Crystal record: RbKPb2Sb2 (P4mm)

This crystal was built from RbKMg2Sb2 (P4mm) by replacing Mg by Pb.

VASP relaxed the cell in r2SCAN, with PBE PAW potentials (K_sv, Rb_sv, Sb, Pb_d), a 450 eV cutoff, Gaussian smearing of 0.1 eV. A copy was also relaxed with PBEsol (VASP), the machine-learned potential MACE-MPA-0 and r2SCAN+D3(BJ) (VASP).

Computing times, on virtual CPUs of a shared Intel Xeon server
Method | k-points | One run
r2SCAN (VASP) | 7×7×4 | not given
r2SCAN (GPAW) | 7×7×4 | 2.5 min on 8 CPUs
PBEsol (VASP) | 7×7×4 | not given
r2SCAN+D3(BJ) (VASP) | 7×7×4 | not given
HSE06 (VASP) | 4×4×2 | not given
MACE-MPA-0 | n/a | under 1 s on 1 CPU
One run is the wall time to compute the 6-atom cell from scratch, at fixed geometry with those k-points, plus any analysis of its bands, orbitals and charges, which differs between methods.

The density of states is a broadened average over interpolated bands, and can be 20% or more from the value at the Fermi level itself.

The crystal is tetragonal (P4mm). Its primitive cell in JSON:
{"lattice_angstrom": [[5.3929, 0.0, 0.0], [0.0, 5.3929, 0.0], [0.0, 0.0, 8.2946]], "species": ["Pb", "Pb", "K", "Rb", "Sb", "Sb"], "fractional": [[0.5, 0.0, 0.6436], [0.0, 0.5, 0.6436], [0.5, 0.5, 0.3051], [0.0, 0.0, 0.9863], [0.0, 0.0, 0.431], [0.5, 0.5, 0.861]]}

Property | Method and value
Formation energy (eV/atom) | r2SCAN gives −0.371, PBEsol gives −0.251, MACE-MPA-0 gives −0.281, r2SCAN+D3(BJ) gives −0.351
Volume per atom (Å³) | r2SCAN gives 40.21, PBEsol gives 38.89, MACE-MPA-0 gives 40.81, r2SCAN+D3(BJ) gives 39.06
Density of states at E_F (states/eV per atom) | r2SCAN gives 0.33, PBEsol gives 0.41, r2SCAN+D3(BJ) gives 0.28

It has no band gap in r2SCAN.

At 0 K, MACE-MPA-0 finds almost no stiffness against one strain.